Computed properties of SrFeNO2 (P4/mmm)

The starting structure is that of SrFeO3 (Pm-3m), with 1/3 of the O replaced by N in one ordered arrangement.

The geometry is from PBE (VASP, 520 eV cutoff) under symmetry constraints. Single-point runs followed with r2SCAN (VASP). Values from the machine-learned potential PET-OMat-S follow a separate relaxation.

Computing times, on virtual CPUs of a shared server
Method | k-points | One run
PBE (VASP) | 10×10×11 | 3 min on 1 CPU
r2SCAN (VASP) | 10×10×11 | 4.5 min on 2 CPUs
PET-OMat-S | n/a | under 1 s on 1 CPU
One run is the wall time to compute the 5-atom cell from scratch, at fixed geometry with those k-points, plus any analysis of its bands, orbitals and charges, which differs between methods.

The density of states is a broadened average over interpolated bands, and can be 20% or more from the value at the Fermi level itself. Bulk SrFeNO2 was computed with parallel spins. At its relaxed geometry under PBE, the lower of two antiparallel starts ends about 70 meV per magnetic atom higher, and no other order was tried.

The crystal is tetragonal (P4/mmm). Its primitive cell in extended XYZ format, in Å:
5
Lattice="3.9965 0 0 0 3.9965 0 0 0 3.5928" pbc="T T T"
N 1.998 1.998 0
O 1.998 0 1.796
O 0 1.998 1.796
Fe 1.998 1.998 1.796
Sr 0 0 0

Property | Method and value
Formation energy (eV/atom) | PBE gives −1.195
Spin moment per atom (μB) | PBE gives 0.42, r2SCAN gives 0.54
Volume per atom (Å³) | PBE gives 11.48, PET-OMat-S gives 12.25
Bulk modulus (GPa) | PET-OMat-S gives 104
Density of states at E_F (states/eV per atom) | PBE gives 0.45, r2SCAN gives 0.43

It has no band gap in PBE, and the states at the Fermi level are mainly Fe d, N p and O p.

At 0 K, PET-OMat-S finds it unstable, with imaginary vibration in a supercell of 40 atoms (down to 85i cm⁻¹).